Relaxed structures: CdHgZn2Se4

One point defect at a time was put into CdHgZn2Se4: Se vacancy (next to 1 Cd and 3 Hg); Hg interstitial. The perfect cell has 32 atoms. Its lattice was held, and the atoms relaxed.

A neutral Se vacancy (next to 1 Cd and 3 Hg) in CdHgZn2Se4 (P3m1), 32-atom cell, relaxed in PBEsol (VASP):
{"group": "P3m1", "cell": {"a": 8.271, "c": 13.733}, "sites": [["Cd", "1a", 0, 0, 0.6879], ["Cd", "3d", 0.0095, 0.5047, 0.7591], ["Hg", "1b", "1/3", "2/3", 0.9969], ["Hg", "3d", 0.245, 0.1225, 0.0077], ["Se", "1a", 0, 0, 0.446], ["Se", "1b", "1/3", "2/3", 0.1981], ["Se", "1b", "1/3", "2/3", 0.6723], ["Se", "3d", 0.0012, 0.5006, 0.4349], ["Se", "3d", 0.328, 0.164, 0.2042], ["Se", "3d", 0.3533, 0.1766, 0.6723], ["Se", "3d", 0.5105, 0.0211, 0.9479], ["Zn", "1a", 0, 0, 0.2655], ["Zn", "1b", "1/3", "2/3", 0.4918], ["Zn", "3d", 0.0039, 0.5019, 0.2533], ["Zn", "3d", 0.3418, 0.1709, 0.4919]]}

A neutral Hg interstitial in CdHgZn2Se4 (P3m1), 32-atom cell, relaxed in PBEsol (VASP):
{"group": "P3", "cell": {"a": 8.271, "c": 13.733}, "sites": [["Cd", "1b", "1/3", "2/3", 0.7408], ["Cd", "3d", 0.3391, 0.1698, 0.7352], ["Hg", "1a", 0, 0, 0.8451], ["Hg", "1c", "2/3", "1/3", 0.0471], ["Hg", "3d", 0.1612, 0.3275, 0.0042], ["Se", "1b", "1/3", "2/3", 0.4278], ["Se", "1b", "1/3", "2/3", 0.9303], ["Se", "1c", "2/3", "1/3", 0.2295], ["Se", "1c", "2/3", "1/3", 0.6589], ["Se", "3d", 0.1658, 0.332, 0.1978], ["Se", "3d", 0.169, 0.3385, 0.6616], ["Se", "3d", 0.3292, 0.1648, 0.4353], ["Se", "3d", 0.3671, 0.1858, 0.9356], ["Zn", "1b", "1/3", "2/3", 0.2503], ["Zn", "1c", "2/3", "1/3", 0.4804], ["Zn", "3d", 0.1687, 0.3378, 0.4857], ["Zn", "3d", 0.3212, 0.1607, 0.2579]]}
